Computed properties of BaPbRu2O6 (P4/nbm)

This crystal was derived from SrPbRu2O6 (I-42m; itself made from SrRuO3 by substitution) by replacing Sr by Ba, then rearranging the Ba and Pb atoms into a pattern of space group P4/nbm.

PBEsol: plane-wave DFT (GPAW), gave the structure
HSE06: hybrid DFT (VASP), at the PBEsol geometry
SevenNet-l3i5: machine-learned potential, relaxed for itself
LAK: meta-GGA DFT (VASP), at the PBEsol geometry

Computing times, on virtual CPUs of a shared server
Method | k-points | One run
PBEsol (GPAW) | 5×5×4 | 12 min on 8 CPUs
LAK (VASP) | 5×5×4 | not given
HSE06 (VASP) | 3×3×2 | not given
SevenNet-l3i5 | n/a | 1.9 s on 1 CPU
One run is the wall time to compute the 20-atom cell from scratch, at fixed geometry with those k-points, plus any analysis of its bands, orbitals and charges, which differs between methods.

The density of states is a broadened average over interpolated bands, and can be 20% or more from the value at the Fermi level itself. The spins were started parallel, and another order may lie lower.

The crystal is tetragonal, P4/nbm (No. 125, origin choice 1), with a = 5.589 Å, c = 7.908 Å. Its sites are O 8m (0.220, 0.280, 0.258), 2a (0, 0, 0), 2b (0, 0, 1/2); Ba 2c (0, 1/2, 0); Pb 2d (0, 1/2, 1/2); Ru 4g (0, 0, 0.252).

At 0 K, SevenNet-l3i5 finds it unstable, with imaginary vibration at the zone centre (down to 65i cm⁻¹). In PBEsol another ordering, of space group I-42m, lies 5 meV/atom lower.

Property | Method and value
Formation energy (eV/atom) | PBEsol gives −1.407, SevenNet-l3i5 gives −1.311
Spin moment per atom (μB) | PBEsol gives 0.28, HSE06 gives 0.40, LAK gives 0.41
Volume per atom (Å³) | PBEsol gives 12.35, SevenNet-l3i5 gives 13.06
Density of states within 0.4 eV of E_F (states/eV per atom) | PBEsol gives 0.63, LAK gives 0.30

It has no band gap in PBEsol, and the states at the Fermi level are mainly Ru d and O p.